Computed properties of RuCuGa2 (P4/mmm)

This crystal was derived from RuIrGa2 (P4/mmm) by replacing Ir by Cu.

Our DFT code relaxed the cell in PBEsol, with our DFT code's soft PAW datasets, plane waves to 420 eV, Gaussian smearing of 0.1 eV.

Computing times, on virtual CPUs of a shared AMD EPYC server
Method | k-points | One run
PBEsol (our DFT code) | 9×9×13 | 19 s on 1 CPU
r2SCAN (our DFT code) | 9×9×13 | 20 s on 1 CPU
HSE06 (our DFT code) | 7×7×11 | 36 s on 2 CPUs
HSEsol+SOC (our DFT code) | 7×7×11 | 65 s on 8 CPUs
One run is the wall time to compute the 4-atom cell from scratch, at fixed geometry with those k-points, plus any analysis of its bands, orbitals and charges, which differs between methods.

A machine-learned potential finds that this structure, once disturbed, distorts and gains at least 6 meV per atom. The plasma energy is the unscreened one, from the bands' slopes on the Fermi surface, which was sampled on a fine grid of its own, and not on the k-mesh. It is not the plasmon's energy, which is shifted by transitions between bands. Among metals that have been measured, Drude fits to optical data mostly come within 10% of such values for simple and noble metals. They are up to about 40% lower for transition metals and their compounds, and lower still for strongly correlated ones. The mean over directions is a root mean square. The product ρλ of resistivity and mean free path follows from the Fermi surface alone, which was sampled on a fine grid of its own, and not on the k-mesh. It assumes one mean free path λ for all electrons, and gives neither ρ nor λ by itself. The smaller it is, the less resistivity a thin film's or wire's surfaces add. As a guide to real films it is rough: among metals that have been measured, fits to resistivity against thickness match it for some, and are larger for most, at times tenfold. The mean over directions is a harmonic one.

Formation energy (eV/atom): PBEsol gives −0.208
Volume per atom (Å³): PBEsol gives 13.21
Drude plasma energy (mean over directions), in eV: PBEsol gives 6.09
Resistivity times mean free path, ρλ (mean over directions), in 10⁻¹⁶ Ω m²: PBEsol gives 9.15

It has no band gap in PBEsol, and the states at the Fermi level are mainly Ru d and Ga p. It has none in HSE06 or HSEsol+SOC either. GAM in the program VASP disagrees on the formation energy, giving −0.467 eV/atom.

At 0 K, PBEsol finds almost no stiffness against one strain.

The crystal is tetragonal (P4/mmm). Its primitive cell in extended XYZ format, in Å:
4
Lattice="4.1731 0 0 0 4.1731 0 0 0 3.0337" pbc="T T T"
Ga 0 2.087 1.517
Ga 2.087 0 1.517
Ru 0 0 0
Cu 2.087 2.087 0